Relaxed structures: Cu2Al5

One point defect at a time was put into Cu2Al5: Al vacancy (next to 9 Al and 3 Cu); Cu vacancy; Al-on-Cu antisite. The perfect cell has 49 atoms. Its lattice was held, and the atoms relaxed.

A neutral Al vacancy (next to 9 Al and 3 Cu) in Cu2Al5 (R-3m), 49-atom cell, relaxed in r2SCAN:
{"group": "R3", "cell": {"a": 7.341, "c": 45.588}, "sites": [["Al", "3a", 0, 0, 0.1488], ["Al", "3a", 0, 0, 0.4305], ["Al", "3a", 0, 0, 0.572], ["Al", "3a", 0, 0, 0.7122], ["Al", "9b", 0.0476, 0.2391, 0.0971], ["Al", "9b", 0.0477, 0.2384, 0.3788], ["Al", "9b", 0.0478, 0.2378, 0.8155], ["Al", "9b", 0.049, 0.2387, 0.2382], ["Al", "9b", 0.053, 0.2447, 0.6607], ["Al", "9b", 0.1425, 0.7138, 0.4303], ["Al", "9b", 0.1428, 0.7133, 0.5717], ["Al", "9b", 0.1429, 0.7144, 0.1487], ["Al", "9b", 0.143, 0.7219, 0.994], ["Al", "9b", 0.1447, 0.7133, 0.7121], ["Cu", "3a", 0, 0, 0.2829], ["Cu", "3a", 0, 0, 0.8603], ["Cu", "9b", 0.0465, 0.2399, 0.9494], ["Cu", "9b", 0.0479, 0.2374, 0.5268], ["Cu", "9b", 0.1363, 0.7088, 0.2832], ["Cu", "9b", 0.1428, 0.714, 0.86]]}

A neutral Al vacancy (next to 9 Al and 3 Cu) in Cu2Al5 (R-3m), 49-atom cell, relaxed in PBEsol:
{"group": "R3", "cell": {"a": 7.358, "c": 45.589}, "sites": [["Al", "3a", 0, 0, 0.1493], ["Al", "3a", 0, 0, 0.4308], ["Al", "3a", 0, 0, 0.572], ["Al", "3a", 0, 0, 0.7118], ["Al", "9b", 0.0475, 0.2389, 0.0973], ["Al", "9b", 0.0478, 0.238, 0.8161], ["Al", "9b", 0.048, 0.2384, 0.3785], ["Al", "9b", 0.0486, 0.2386, 0.2384], ["Al", "9b", 0.0536, 0.2456, 0.6601], ["Al", "9b", 0.1423, 0.7136, 0.4305], ["Al", "9b", 0.1428, 0.7134, 0.5716], ["Al", "9b", 0.1428, 0.7143, 0.1493], ["Al", "9b", 0.1429, 0.7231, 0.9934], ["Al", "9b", 0.1451, 0.7132, 0.7116], ["Cu", "3a", 0, 0, 0.2828], ["Cu", "3a", 0, 0, 0.8605], ["Cu", "9b", 0.0458, 0.2368, 0.9492], ["Cu", "9b", 0.0475, 0.2372, 0.5271], ["Cu", "9b", 0.1368, 0.7095, 0.2829], ["Cu", "9b", 0.143, 0.7138, 0.8604]]}

A neutral Al vacancy (next to 9 Al and 3 Cu) in Cu2Al5 (R-3m), 49-atom cell, relaxed in r2SCAN+rVV10:
{"group": "R3", "cell": {"a": 7.326, "c": 45.518}, "sites": [["Al", "3a", 0, 0, 0.2798], ["Al", "3a", 0, 0, 0.7164], ["Al", "3a", 0, 0, 0.8566], ["Al", "3a", 0, 0, 0.998], ["Al", "9b", 0.0466, 0.8095, 0.5236], ["Al", "9b", 0.0467, 0.8115, 0.3832], ["Al", "9b", 0.0471, 0.8091, 0.665], ["Al", "9b", 0.0477, 0.8096, 0.9465], ["Al", "9b", 0.0553, 0.8096, 0.1013], ["Al", "9b", 0.1416, 0.4218, 0.4346], ["Al", "9b", 0.1419, 0.4276, 0.9981], ["Al", "9b", 0.1426, 0.4283, 0.7165], ["Al", "9b", 0.1433, 0.4289, 0.2797], ["Al", "9b", 0.1435, 0.428, 0.857], ["Cu", "3a", 0, 0, 0.1457], ["Cu", "3a", 0, 0, 0.5683], ["Cu", "9b", 0.0426, 0.8035, 0.8121], ["Cu", "9b", 0.0473, 0.8095, 0.2351], ["Cu", "9b", 0.1407, 0.4277, 0.1458], ["Cu", "9b", 0.1438, 0.4292, 0.5684]]}

A neutral Cu vacancy in Cu2Al5 (R-3m), 49-atom cell, relaxed in r2SCAN:
{"group": "R3", "cell": {"a": 7.341, "c": 45.588}, "sites": [["Al", "3a", 0, 0, 0.1369], ["Al", "3a", 0, 0, 0.2913], ["Al", "3a", 0, 0, 0.5735], ["Al", "3a", 0, 0, 0.7147], ["Al", "3a", 0, 0, 0.855], ["Al", "9b", 0.0445, 0.2386, 0.3805], ["Al", "9b", 0.0464, 0.2358, 0.9593], ["Al", "9b", 0.0467, 0.2384, 0.2404], ["Al", "9b", 0.0474, 0.2382, 0.5221], ["Al", "9b", 0.0477, 0.2378, 0.8035], ["Al", "9b", 0.14, 0.7114, 0.2919], ["Al", "9b", 0.1409, 0.7138, 0.7135], ["Al", "9b", 0.1427, 0.7147, 0.5732], ["Al", "9b", 0.143, 0.7143, 0.8555], ["Al", "9b", 0.1432, 0.7142, 0.137], ["Cu", "3a", 0, 0, 0.4251], ["Cu", "9b", 0.0454, 0.2333, 0.6695], ["Cu", "9b", 0.0469, 0.2373, 0.0923], ["Cu", "9b", 0.1413, 0.7156, 0.4255], ["Cu", "9b", 0.1445, 0.7115, 0.0027]]}

A neutral Cu vacancy in Cu2Al5 (R-3m), 49-atom cell, relaxed in PBEsol:
{"group": "R3", "cell": {"a": 7.358, "c": 45.589}, "sites": [["Al", "3a", 0, 0, 0.1364], ["Al", "3a", 0, 0, 0.2918], ["Al", "3a", 0, 0, 0.5737], ["Al", "3a", 0, 0, 0.7149], ["Al", "3a", 0, 0, 0.8547], ["Al", "9b", 0.045, 0.2388, 0.3805], ["Al", "9b", 0.046, 0.2349, 0.9602], ["Al", "9b", 0.0465, 0.2385, 0.2407], ["Al", "9b", 0.0475, 0.2377, 0.8029], ["Al", "9b", 0.0476, 0.2384, 0.5218], ["Al", "9b", 0.1401, 0.7117, 0.2924], ["Al", "9b", 0.1416, 0.7135, 0.7132], ["Al", "9b", 0.1429, 0.7146, 0.5736], ["Al", "9b", 0.1429, 0.7142, 0.8553], ["Al", "9b", 0.1434, 0.7145, 0.1363], ["Cu", "3a", 0, 0, 0.4249], ["Cu", "9b", 0.0449, 0.2317, 0.6699], ["Cu", "9b", 0.0468, 0.2369, 0.092], ["Cu", "9b", 0.1401, 0.715, 0.4252], ["Cu", "9b", 0.1453, 0.7109, 0.003]]}

A neutral Cu vacancy in Cu2Al5 (R-3m), 49-atom cell, relaxed in r2SCAN+rVV10:
{"group": "R3", "cell": {"a": 7.326, "c": 45.518}, "sites": [["Al", "3a", 0, 0, 0.1488], ["Al", "3a", 0, 0, 0.4307], ["Al", "3a", 0, 0, 0.571], ["Al", "3a", 0, 0, 0.7122], ["Al", "3a", 0, 0, 0.9943], ["Al", "9b", 0.0449, 0.8068, 0.6605], ["Al", "9b", 0.0471, 0.8079, 0.239], ["Al", "9b", 0.0476, 0.8097, 0.0969], ["Al", "9b", 0.0476, 0.8099, 0.8155], ["Al", "9b", 0.048, 0.8094, 0.3791], ["Al", "9b", 0.1395, 0.4281, 0.5719], ["Al", "9b", 0.1417, 0.4283, 0.7119], ["Al", "9b", 0.1426, 0.4285, 0.4303], ["Al", "9b", 0.1432, 0.4289, 0.1489], ["Al", "9b", 0.1441, 0.431, 0.993], ["Cu", "3a", 0, 0, 0.8606], ["Cu", "9b", 0.0448, 0.8113, 0.9497], ["Cu", "9b", 0.0487, 0.8077, 0.527], ["Cu", "9b", 0.143, 0.4294, 0.8601], ["Cu", "9b", 0.1455, 0.4336, 0.2828]]}

A neutral Al-on-Cu antisite in Cu2Al5 (R-3m), 49-atom cell, relaxed in r2SCAN:
{"group": "R3", "cell": {"a": 7.341, "c": 45.588}, "sites": [["Al", "3a", 0, 0, 0.0031], ["Al", "3a", 0, 0, 0.1372], ["Al", "3a", 0, 0, 0.2913], ["Al", "3a", 0, 0, 0.5731], ["Al", "3a", 0, 0, 0.7145], ["Al", "3a", 0, 0, 0.8551], ["Al", "9b", 0.0457, 0.2383, 0.3808], ["Al", "9b", 0.047, 0.2376, 0.5219], ["Al", "9b", 0.0478, 0.2425, 0.9563], ["Al", "9b", 0.0488, 0.2383, 0.8041], ["Al", "9b", 0.0493, 0.2379, 0.2393], ["Al", "9b", 0.1387, 0.7144, 0.7164], ["Al", "9b", 0.1411, 0.7123, 0.2914], ["Al", "9b", 0.1427, 0.715, 0.5724], ["Al", "9b", 0.143, 0.7143, 0.8551], ["Al", "9b", 0.1431, 0.7139, 0.1372], ["Cu", "3a", 0, 0, 0.4258], ["Cu", "9b", 0.047, 0.2399, 0.0932], ["Cu", "9b", 0.0508, 0.2413, 0.6694], ["Cu", "9b", 0.1422, 0.7174, 0.0026], ["Cu", "9b", 0.1479, 0.7199, 0.4264]]}

A neutral Al-on-Cu antisite in Cu2Al5 (R-3m), 49-atom cell, relaxed in PBEsol:
{"group": "R3", "cell": {"a": 7.358, "c": 45.589}, "sites": [["Al", "3a", 0, 0, 0.0034], ["Al", "3a", 0, 0, 0.1366], ["Al", "3a", 0, 0, 0.2919], ["Al", "3a", 0, 0, 0.5734], ["Al", "3a", 0, 0, 0.7144], ["Al", "3a", 0, 0, 0.8548], ["Al", "9b", 0.0454, 0.2383, 0.3808], ["Al", "9b", 0.047, 0.2376, 0.5217], ["Al", "9b", 0.0479, 0.243, 0.9567], ["Al", "9b", 0.0492, 0.2384, 0.8036], ["Al", "9b", 0.0493, 0.2378, 0.2395], ["Al", "9b", 0.1382, 0.7143, 0.7165], ["Al", "9b", 0.141, 0.7121, 0.2921], ["Al", "9b", 0.1426, 0.7151, 0.5726], ["Al", "9b", 0.143, 0.7143, 0.8549], ["Al", "9b", 0.1431, 0.7137, 0.1366], ["Cu", "3a", 0, 0, 0.4255], ["Cu", "9b", 0.0469, 0.2403, 0.093], ["Cu", "9b", 0.0509, 0.2411, 0.6697], ["Cu", "9b", 0.1425, 0.7177, 0.0029], ["Cu", "9b", 0.1488, 0.7208, 0.4261]]}

A neutral Al-on-Cu antisite in Cu2Al5 (R-3m), 49-atom cell, relaxed in r2SCAN+rVV10:
{"group": "R3", "cell": {"a": 7.326, "c": 45.518}, "sites": [["Al", "3a", 0, 0, 0.1486], ["Al", "3a", 0, 0, 0.2825], ["Al", "3a", 0, 0, 0.4307], ["Al", "3a", 0, 0, 0.5712], ["Al", "3a", 0, 0, 0.7126], ["Al", "3a", 0, 0, 0.9944], ["Al", "9b", 0.0457, 0.8079, 0.6609], ["Al", "9b", 0.0473, 0.8098, 0.8153], ["Al", "9b", 0.0475, 0.8096, 0.0973], ["Al", "9b", 0.0477, 0.8053, 0.236], ["Al", "9b", 0.0483, 0.8093, 0.3799], ["Al", "9b", 0.1387, 0.4242, 0.996], ["Al", "9b", 0.1406, 0.4283, 0.5715], ["Al", "9b", 0.1428, 0.429, 0.4305], ["Al", "9b", 0.1438, 0.4283, 0.1484], ["Al", "9b", 0.1446, 0.4288, 0.713], ["Cu", "3a", 0, 0, 0.86], ["Cu", "9b", 0.0505, 0.8089, 0.9497], ["Cu", "9b", 0.0532, 0.8145, 0.526], ["Cu", "9b", 0.1405, 0.4268, 0.8592], ["Cu", "9b", 0.143, 0.4257, 0.2829]]}
